Relaxed structures: NiCu5

In NiCu5, every Cu atom was replaced by Rh or Ir. Each began in the structure of NiCu5, and the atoms and the lattice relaxed within its symmetry.

NiCu5 (P-6m2), relaxed in r2SCAN (our DFT code):
{"group": "P-6m2", "cell": {"a": 2.507, "c": 12.392}, "sites": [["Cu", "1c", "1/3", "2/3", 0], ["Cu", "2h", "1/3", "2/3", 0.3359], ["Cu", "2i", "2/3", "1/3", 0.1678], ["Ni", "1f", "2/3", "1/3", 0.5]]}

NiCu5 (P-6m2), relaxed in vdW-DF-cx (VASP):
{"group": "P-6m2", "cell": {"a": 2.51, "c": 12.401}, "sites": [["Cu", "1c", "1/3", "2/3", 0], ["Cu", "2h", "1/3", "2/3", 0.3361], ["Cu", "2i", "2/3", "1/3", 0.1679], ["Ni", "1f", "2/3", "1/3", 0.5]]}

NiCu5 (P-6m2), relaxed in r2SCAN+rVV10 (our DFT code):
{"group": "P-6m2", "cell": {"a": 2.497, "c": 12.34}, "sites": [["Cu", "1c", "1/3", "2/3", 0], ["Cu", "2h", "1/3", "2/3", 0.3358], ["Cu", "2i", "2/3", "1/3", 0.1678], ["Ni", "1f", "2/3", "1/3", 0.5]]}

NiRh5 (P-6m2), spin-polarized, relaxed in r2SCAN (our DFT code):
{"group": "P-6m2", "cell": {"a": 2.684, "c": 12.856}, "sites": [["Ni", "1f", "2/3", "1/3", 0.5], ["Rh", "1c", "1/3", "2/3", 0], ["Rh", "2h", "1/3", "2/3", 0.3419], ["Rh", "2i", "2/3", "1/3", 0.1707]]}

NiRh5 (P-6m2), spin-polarized, relaxed in PBEsol (our DFT code):
{"group": "P-6m2", "cell": {"a": 2.673, "c": 12.725}, "sites": [["Ni", "1f", "2/3", "1/3", 0.5], ["Rh", "1c", "1/3", "2/3", 0], ["Rh", "2h", "1/3", "2/3", 0.3409], ["Rh", "2i", "2/3", "1/3", 0.1708]]}

NiRh5 (P-6m2), spin-polarized, relaxed in vdW-DF-cx (VASP):
{"group": "P-6m2", "cell": {"a": 2.677, "c": 12.735}, "sites": [["Ni", "1f", "2/3", "1/3", 0.5], ["Rh", "1c", "1/3", "2/3", 0], ["Rh", "2h", "1/3", "2/3", 0.3408], ["Rh", "2i", "2/3", "1/3", 0.1709]]}

NiIr5 (P-6m2), relaxed in r2SCAN (our DFT code):
{"group": "P-6m2", "cell": {"a": 2.717, "c": 12.881}, "sites": [["Ir", "1c", "1/3", "2/3", 0], ["Ir", "2h", "1/3", "2/3", 0.3423], ["Ir", "2i", "2/3", "1/3", 0.1717], ["Ni", "1f", "2/3", "1/3", 0.5]]}

NiIr5 (P-6m2), relaxed in vdW-DF-cx (VASP):
{"group": "P-6m2", "cell": {"a": 2.716, "c": 12.905}, "sites": [["Ir", "1c", "1/3", "2/3", 0], ["Ir", "2h", "1/3", "2/3", 0.3422], ["Ir", "2i", "2/3", "1/3", 0.1716], ["Ni", "1f", "2/3", "1/3", 0.5]]}

NiIr5 (P-6m2), relaxed in r2SCAN+rVV10 (our DFT code):
{"group": "P-6m2", "cell": {"a": 2.709, "c": 12.844}, "sites": [["Ir", "1c", "1/3", "2/3", 0], ["Ir", "2h", "1/3", "2/3", 0.3424], ["Ir", "2i", "2/3", "1/3", 0.1717], ["Ni", "1f", "2/3", "1/3", 0.5]]}

NiIr5 (P-6m2), held on the lattice of NiCu5, relaxed in r2SCAN (our DFT code):
{"group": "P-6m2", "cell": {"a": 2.507, "c": 12.392}, "sites": [["Ir", "1c", "1/3", "2/3", 0], ["Ir", "2h", "1/3", "2/3", 0.3451], ["Ir", "2i", "2/3", "1/3", 0.1732], ["Ni", "1f", "2/3", "1/3", 0.5]]}

NiIr5 (P-6m2), held on the lattice of NiCu5, relaxed in PBEsol (our DFT code):
{"group": "P-6m2", "cell": {"a": 2.499, "c": 12.352}, "sites": [["Ir", "1c", "1/3", "2/3", 0], ["Ir", "2h", "1/3", "2/3", 0.3449], ["Ir", "2i", "2/3", "1/3", 0.173], ["Ni", "1f", "2/3", "1/3", 0.5]]}

NiIr5 (P-6m2), held on the lattice of NiCu5, relaxed in vdW-DF-cx (VASP):
{"group": "P-6m2", "cell": {"a": 2.51, "c": 12.402}, "sites": [["Ir", "1c", "1/3", "2/3", 0], ["Ir", "2h", "1/3", "2/3", 0.3453], ["Ir", "2i", "2/3", "1/3", 0.1732], ["Ni", "1f", "2/3", "1/3", 0.5]]}
